Tetragonal Li2BaP2 from first principles

The starting structure is a calculated one from the Open Quantum Materials Database.

HSE06: hybrid DFT (VASP), gave the structure
r2SCAN: meta-GGA DFT (VASP), relaxed for itself
PET-OMAD-S: machine-learned potential, relaxed for itself
revTPSS: meta-GGA DFT (VASP), relaxed for itself

Computing times, on virtual CPUs of a shared Intel Xeon server
Method | k-points | One run
HSE06 (VASP) | 5×5×5 | 4.5 min on 4 CPUs
r2SCAN (VASP) | 6×6×6 | 81 s on 1 CPU
revTPSS (VASP) | 6×6×6 | 81 s on 1 CPU
SCAN+rVV10 (VASP) | 6×6×6 | 2.8 min on 1 CPU
MN15 (VASP) | 3×3×3 | 84 s on 1 CPU
PET-OMAD-S | n/a | under 1 s on 1 CPU
One run is the wall time to compute the 5-atom cell from scratch, at fixed geometry with those k-points, plus any analysis of its bands, orbitals and charges, which differs between methods. Semilocal runs correct the energies, forces and stresses of HSE06 (VASP) for a coarse k-mesh, and a single run's time leaves them out.

The formation energy's elemental references include orthorhombic P.

Property | HSE06 | r2SCAN | PET-OMAD-S | revTPSS
Band gap (eV) | 0.79 | 0.49 | n/a | 0.19
Formation energy (eV/atom) | −0.946 | −1.004 | −0.883 | −0.934
Volume per atom (Å³) | 19.71 | 19.91 | 19.30 | 19.81
Bulk modulus (GPa) | n/a | n/a | 43 | n/a
Harmonic-mean electron mass (m_e) | n/a | 0.407 | n/a | n/a
Harmonic-mean hole mass (m_e) | n/a | 0.50 | n/a | n/a

In HSE06 the gap is indirect; the valence edge is mainly P p; the conduction edge is mainly Ba d. MN15 typically makes a semiconductor's gap 1.1 eV too wide. The hybrid MN15 in the program VASP disagrees on the band gap, giving 2.04 eV.

At 0 K, PBEsol in the program Quantum ESPRESSO finds no imaginary vibration at the zone centre.

The crystal is tetragonal (I4/mmm). Its primitive cell in JSON:
{"lattice_angstrom": [[-4.4235, 0.0, 0.0], [0.0, 4.4235, 0.0], [2.2118, -2.2118, -5.0354]], "species": ["Li", "Li", "P", "P", "Ba"], "fractional": [[0.75, 0.25, 0.5], [0.25, 0.75, 0.5], [0.6128, 0.6128, 0.2256], [0.3872, 0.3872, 0.7744], [0.0, 0.0, 0.0]]}